Relaxed structures: HfCuSi

In HfCuSi, every Si atom was replaced by Ga, Sn or Pb. Each began in the structure of HfCuSi, and the atoms and the lattice relaxed within its symmetry.

HfCuSi (Pnma), relaxed in r2SCAN (VASP):
{"group": "Pnma", "cell": {"a": 6.414, "b": 3.874, "c": 7.218}, "sites": [["Cu", "4c", 0.1696, 0.25, 0.423], ["Hf", "4c", 0.0097, 0.25, 0.8077], ["Si", "4c", 0.2205, 0.75, 0.6012]]}

HfCuSi (Pnma), relaxed in PBEsol (VASP):
{"group": "Pnma", "cell": {"a": 6.38, "b": 3.865, "c": 7.19}, "sites": [["Cu", "4c", 0.1708, 0.25, 0.4225], ["Hf", "4c", 0.0093, 0.25, 0.8075], ["Si", "4c", 0.2199, 0.75, 0.6011]]}

HfCuGa (Pnma), relaxed in PBEsol (VASP):
{"group": "Pnma", "cell": {"a": 6.347, "b": 4.11, "c": 7.182}, "sites": [["Cu", "4c", 0.195, 0.25, 0.4187], ["Ga", "4c", 0.219, 0.75, 0.5895], ["Hf", "4c", 0.0013, 0.75, 0.2163]]}

HfCuSn (Pnma), relaxed in PBEsol (VASP):
{"group": "Pnma", "cell": {"a": 6.411, "b": 4.348, "c": 7.663}, "sites": [["Cu", "4c", 0.2022, 0.25, 0.414], ["Hf", "4c", 0.0003, 0.75, 0.223], ["Sn", "4c", 0.2269, 0.75, 0.5853]]}

HfCuPb (Pnma), relaxed in PBEsol (VASP):
{"group": "Pnma", "cell": {"a": 6.828, "b": 3.973, "c": 8.381}, "sites": [["Cu", "4c", 0.2269, 0.25, 0.3944], ["Hf", "4c", 0.0026, 0.75, 0.163], ["Pb", "4c", 0.1727, 0.75, 0.5936]]}

HfCuGa (Pnma), held on the lattice of HfCuSi, relaxed in r2SCAN (VASP):
{"group": "Pnma", "cell": {"a": 6.414, "b": 3.873, "c": 7.218}, "sites": [["Cu", "4c", 0.1632, 0.25, 0.4285], ["Ga", "4c", 0.228, 0.75, 0.605], ["Hf", "4c", 0.0096, 0.25, 0.802]]}

HfCuGa (Pnma), held on the lattice of HfCuSi, relaxed in PBEsol (VASP):
{"group": "Pnma", "cell": {"a": 6.379, "b": 3.865, "c": 7.189}, "sites": [["Cu", "4c", 0.1648, 0.25, 0.4277], ["Ga", "4c", 0.2268, 0.75, 0.6046], ["Hf", "4c", 0.0094, 0.25, 0.802]]}
